Relaxed structures: TiO2

Biaxial strain was applied to TiO2 in the (100) plane. Positive strain is tensile. The atoms and the rest of the lattice relaxed, so that the only stress is the imposed one.

TiO2 (Pnma), -1% biaxial strain in the (100) plane, relaxed in HSE06 (our DFT code):
{"group": "Pnma", "cell": {"a": 9.507, "b": 2.924, "c": 4.844}, "sites": [["O", "4c", 0.032, 0.75, 0.2033], ["O", "4c", 0.23, 0.75, 0.8534], ["Ti", "4c", 0.1372, 0.25, 0.0664]]}

TiO2 (Pnma), -1% biaxial strain in the (100) plane, relaxed in PBEsol (Quantum ESPRESSO):
{"group": "Pnma", "cell": {"a": 9.486, "b": 2.917, "c": 4.849}, "sites": [["O", "4c", 0.0285, 0.75, 0.2086], ["O", "4c", 0.2314, 0.75, 0.8632], ["Ti", "4c", 0.1363, 0.25, 0.0745]]}

TiO2 (Pnma), -1% biaxial strain in the (100) plane, relaxed in r2SCAN (our DFT code):
{"group": "Pnma", "cell": {"a": 9.484, "b": 2.93, "c": 4.838}, "sites": [["O", "4c", 0.0264, 0.75, 0.2108], ["O", "4c", 0.2336, 0.75, 0.8761], ["Ti", "4c", 0.136, 0.25, 0.0865]]}

TiO2 (Pnma), +1% biaxial strain in the (100) plane, relaxed in HSE06 (our DFT code):
{"group": "Pnma", "cell": {"a": 9.355, "b": 2.984, "c": 4.942}, "sites": [["O", "4c", 0.0326, 0.75, 0.1961], ["O", "4c", 0.2327, 0.75, 0.8558], ["Ti", "4c", 0.1384, 0.25, 0.0647]]}

TiO2 (Pnma), +1% biaxial strain in the (100) plane, relaxed in PBEsol (Quantum ESPRESSO):
{"group": "Pnma", "cell": {"a": 9.316, "b": 2.976, "c": 4.947}, "sites": [["O", "4c", 0.0282, 0.75, 0.2022], ["O", "4c", 0.2353, 0.75, 0.8705], ["Ti", "4c", 0.1374, 0.25, 0.0765]]}

TiO2 (Pnma), +1% biaxial strain in the (100) plane, relaxed in r2SCAN (our DFT code):
{"group": "Pnma", "cell": {"a": 9.331, "b": 2.989, "c": 4.936}, "sites": [["O", "4c", 0.027, 0.75, 0.2038], ["O", "4c", 0.2365, 0.75, 0.8784], ["Ti", "4c", 0.1372, 0.25, 0.0851]]}

TiO2 (Pnma), +2% biaxial strain in the (100) plane, relaxed in HSE06 (our DFT code):
{"group": "Pnma", "cell": {"a": 9.284, "b": 3.013, "c": 4.991}, "sites": [["O", "4c", 0.0335, 0.75, 0.1919], ["O", "4c", 0.2337, 0.75, 0.8543], ["Ti", "4c", 0.1391, 0.25, 0.0617]]}

TiO2 (Pnma), +2% biaxial strain in the (100) plane, relaxed in PBEsol (Quantum ESPRESSO):
{"group": "Pnma", "cell": {"a": 9.248, "b": 3.006, "c": 4.996}, "sites": [["O", "4c", 0.0293, 0.75, 0.198], ["O", "4c", 0.2362, 0.75, 0.8685], ["Ti", "4c", 0.1382, 0.25, 0.073]]}

TiO2 (Pnma), +2% biaxial strain in the (100) plane, relaxed in r2SCAN (our DFT code):
{"group": "Pnma", "cell": {"a": 9.271, "b": 3.019, "c": 4.985}, "sites": [["O", "4c", 0.0282, 0.75, 0.1996], ["O", "4c", 0.2372, 0.75, 0.8758], ["Ti", "4c", 0.1379, 0.25, 0.0817]]}

TiO2 (Pnma), +2% biaxial strain in the (100) plane, other dimensions held, relaxed in HSE06 (our DFT code):
{"group": "Pnma", "cell": {"a": 9.429, "b": 3.013, "c": 4.991}, "sites": [["O", "4c", 0.0377, 0.75, 0.1878], ["O", "4c", 0.2303, 0.75, 0.8387], ["Ti", "4c", 0.1395, 0.25, 0.0526]]}

TiO2 (Pnma), +2% biaxial strain in the (100) plane, other dimensions held, relaxed in PBEsol (Quantum ESPRESSO):
{"group": "Pnma", "cell": {"a": 9.392, "b": 3.006, "c": 4.996}, "sites": [["O", "4c", 0.0346, 0.75, 0.1933], ["O", "4c", 0.2317, 0.75, 0.8477], ["Ti", "4c", 0.1388, 0.25, 0.0585]]}

TiO2 (Pnma), +2% biaxial strain in the (100) plane, other dimensions held, relaxed in r2SCAN (our DFT code):
{"group": "Pnma", "cell": {"a": 9.403, "b": 3.019, "c": 4.985}, "sites": [["O", "4c", 0.0328, 0.75, 0.1959], ["O", "4c", 0.2334, 0.75, 0.8583], ["Ti", "4c", 0.1385, 0.25, 0.0701]]}
